Crystal record: Na2Li2RhO4 (C2/m)

This crystal was modelled from K2Li2RhO4 (C2/m) by replacing K by Na.

How was it computed?
PBEsol: plane-wave DFT (VASP), gave the structure
SevenNet-l3i5: machine-learned potential, relaxed for itself

Computing times, on virtual CPUs of a shared Intel Xeon server
Method | k-points | One run
PBEsol (VASP) | 10×6×10 | not given
HSE06 (VASP) | 6×3×6 | not given
RPA@r2SCAN (VASP) | n/a | not given
SevenNet-l3i5 | n/a | under 1 s on 1 CPU
PBEsol+DMFT (w2dynamics) | 12×12×12 | 16 min on 8 CPUs
One run is the wall time to compute the 9-atom cell from scratch, at fixed geometry with those k-points, plus any analysis of its bands, orbitals and charges, which differs between methods. The RPA's time for a cell covers about twenty starts of its program, on the primitive cell and several k-meshes, which count as one run. DMFT's k-points and times are for primitive cells, which can have fewer atoms, and one run covers its bands and all the iterations of its loop.

The cell's proportions changed by 89% as it relaxed. The density of states is a broadened average over interpolated bands, and can be 20% or more from the value at the Fermi level itself. Bulk Na2Li2RhO4 was computed with parallel spins. At its relaxed geometry under PBEsol, one antiparallel start ends about 45 meV per magnetic atom higher, and no other order was tried.

Where are the atoms?
The crystal is monoclinic (C2/m). Its primitive cell in JSON:
{"lattice_angstrom": [[0.0, 3.1418, 0.0], [-3.6462, 0.0, 6.6772], [5.7182, -1.5709, -1.8142]], "species": ["Li", "Li", "O", "O", "O", "O", "Na", "Na", "Rh"], "fractional": [[0.3438, 0.06, 0.6876], [0.6562, 0.94, 0.3124], [0.2185, 0.1331, 0.4369], [0.7815, 0.8669, 0.5631], [0.5617, 0.2273, 0.1234], [0.4383, 0.7727, 0.8766], [0.1706, 0.5542, 0.3411], [0.8294, 0.4458, 0.6589], [0.0, 0.0, 0.0]]}

What does the calculation predict?
Property | Method and value
Formation energy (eV/atom) | PBEsol gives −1.482, SevenNet-l3i5 gives −1.405
Spin moment per atom (μB) | PBEsol gives 0.11
Volume per atom (Å³) | PBEsol gives 11.02, SevenNet-l3i5 gives 11.49
Density of states at E_F (states/eV per atom) | PBEsol gives 0.39

It has no band gap in PBEsol, and the states at the Fermi level are mainly Rh d and O p. Dynamical mean-field theory (PBEsol+DMFT in w2dynamics; U = 4.5 eV and J = 0.67 eV on Rh d; a static U of 8 eV on O p) describes the paramagnet at 600 K. Such results depend on U and J, and some true Mott insulators stay metals. The paramagnet is a bad metal, in which d electrons of Rh scatter too strongly to form quasiparticles, so it has no mass enhancement. It has unscreened d moments of up to 0.8 μB.

What is known of its stability?
At 0 K, SevenNet-l3i5 finds no imaginary vibration in a supercell of 72 atoms. The RPA's numerical error is about 5 meV per atom in a crystal with a clear gap and 15 in one without (40 in a magnetic metal), or at times three times that, so it doesn't resolve smaller differences. In RPA@r2SCAN (VASP), at the PBEsol geometry and so with some strain energy, this crystal's formation energy from the elements is −1.560 eV/atom.